Relaxed structures: PbSn2C3

In PbSn2C3, one Sn atom in 8 (site 2 of 2) was replaced by Al or In. All runs used one cell of 24 atoms, in which the atoms and the lattice relaxed.

PbSn2C3 (P3m1), relaxed in PBEsol (GPAW):
{"group": "P3m1", "cell": {"a": 3.606, "c": 8.839}, "sites": [["C", "1a", 0, 0, 0.9998], ["C", "1b", "1/3", "2/3", 0.6755], ["C", "1c", "2/3", "1/3", 0.3249], ["Pb", "1c", "2/3", "1/3", 0.5832], ["Sn", "1a", 0, 0, 0.2467], ["Sn", "1b", "1/3", "2/3", 0.9199]]}

Al substituting for Sn (site 2 of 2) in PbSn2C3 (P3m1), 1 in 8, spin-polarized, relaxed in PBEsol (GPAW):
{"group": "P3m1", "cell": {"a": 7.152, "c": 8.808}, "sites": [["Al", "1a", 0, 0, 0.0787], ["C", "1a", 0, 0, 0.3094], ["C", "1b", "1/3", "2/3", 0.9995], ["C", "1c", "2/3", "1/3", 0.6782], ["C", "3d", 0.0001, 0.5, 0.3237], ["C", "3d", 0.1661, 0.3323, 0.6729], ["C", "3d", 0.3186, 0.1593, 0.005], ["Pb", "1c", "2/3", "1/3", 0.4209], ["Pb", "3d", 0.1641, 0.3283, 0.4153], ["Sn", "1b", "1/3", "2/3", 0.7522], ["Sn", "3d", 0.331, 0.1655, 0.7587], ["Sn", "3d", 0.5013, 0.0026, 0.078]]}

In substituting for Sn (site 2 of 2) in PbSn2C3 (P3m1), 1 in 8, spin-polarized, relaxed in PBEsol (GPAW):
{"group": "P3m1", "cell": {"a": 7.207, "c": 8.874}, "sites": [["C", "1a", 0, 0, 0.3274], ["C", "1b", "1/3", "2/3", 0.0012], ["C", "1c", "2/3", "1/3", 0.6712], ["C", "3d", 0.0009, 0.5005, 0.3232], ["C", "3d", 0.1671, 0.3341, 0.676], ["C", "3d", 0.3381, 0.1691, 0.9984], ["In", "1a", 0, 0, 0.0797], ["Pb", "1c", "2/3", "1/3", 0.4162], ["Pb", "3d", 0.1662, 0.3324, 0.4187], ["Sn", "1b", "1/3", "2/3", 0.7553], ["Sn", "3d", 0.3345, 0.1673, 0.7547], ["Sn", "3d", 0.5009, 0.0019, 0.0787]]}
